Relaxed structures: Ba3ZnP2S

In Ba3ZnP2S, every S atom was replaced by O, Se or Te. Each began in the structure of Ba3ZnP2S, and the atoms and the lattice relaxed within its symmetry.

Ba3ZnP2S (P4/mmm), relaxed in PBE (Quantum ESPRESSO):
{"group": "P4/mmm", "cell": {"a": 4.649, "c": 10.903}, "sites": [["Ba", "1d", 0.5, 0.5, 0.5], ["Ba", "2g", 0, 0, 0.2154], ["P", "2h", 0.5, 0.5, 0.2037], ["S", "1b", 0, 0, 0.5], ["Zn", "1c", 0.5, 0.5, 0]]}

Ba3ZnP2Se (P4/mmm), held on the lattice of Ba3ZnP2S, relaxed in PBE (Quantum ESPRESSO):
{"group": "P4/mmm", "cell": {"a": 4.649, "c": 10.903}, "sites": [["Ba", "1d", 0.5, 0.5, 0.5], ["Ba", "2g", 0, 0, 0.2076], ["P", "2h", 0.5, 0.5, 0.203], ["Se", "1b", 0, 0, 0.5], ["Zn", "1c", 0.5, 0.5, 0]]}
